Computed properties of Na4TlCl4Br (R-3m)

The starting structure is that of NaCl (Fm-3m), with 1/5 of the Na replaced by Tl and 1/5 of the Cl replaced by Br in one ordered arrangement.

How was it computed?
The geometry is from PBEsol (VASP, 450 eV cutoff) under symmetry constraints. Values from the machine-learned potential PET-OMAD-S follow a separate relaxation.

Computing times, on virtual CPUs of a shared server
Method | k-points | One run
PBEsol (VASP) | 6×6×6 | 4.5 min on 1 CPU
PET-OMAD-S | n/a | under 1 s on 1 CPU
One run is the wall time to compute the 10-atom cell from scratch, at fixed geometry with those k-points, plus any analysis of its bands, orbitals and charges, which differs between methods.

Spin-orbit coupling is left out of the properties listed below, though the crystal holds Tl. The formation energy's elemental references include the Br2 molecule. In PBEsol, the valence edge lies off the points of symmetry and was only roughly located, which at times puts the hole mass 10% or more off.

Where are the atoms?
data_Na4TlCl4Br
_symmetry_space_group_name_H-M 'R-3m'
_symmetry_Int_Tables_number 166
_cell_length_a 4.071
_cell_length_b 4.071
_cell_length_c 51.199
_cell_angle_alpha 90
_cell_angle_beta 90
_cell_angle_gamma 120
loop_
_atom_site_label
_atom_site_fract_x
_atom_site_fract_y
_atom_site_fract_z
Na1 0 0 0.0958
Na2 0 0 0.2991
Cl1 0 0 0.2072
Cl2 0 0 0.3983
Br1 0 0 0
Tl1 0 0 0.5

Tl has 6 Cl at 3.13 Å.

What does the calculation predict?
Band gap (eV): PBEsol gives 3.40
Formation energy (eV/atom): PBEsol gives −1.620, PET-OMAD-S gives −1.615
Volume per atom (Å³): PBEsol gives 24.50, PET-OMAD-S gives 24.63
Mean static permittivity: PBEsol gives 8.2
Bulk modulus (GPa): PBEsol gives 24, PET-OMAD-S gives 23
Harmonic-mean electron mass (m_e): PBEsol gives 1.047
Harmonic-mean hole mass (m_e): PBEsol gives 4.16
Long-wavelength refractive index: PBEsol gives 1.75
Shear modulus (GPa): PBEsol gives 13, PET-OMAD-S gives 13

In PBEsol the gap is indirect; the valence edge is mainly Cl p and Tl s.

What is known of its stability?
At 0 K, PBEsol finds no imaginary vibration at the zone centre.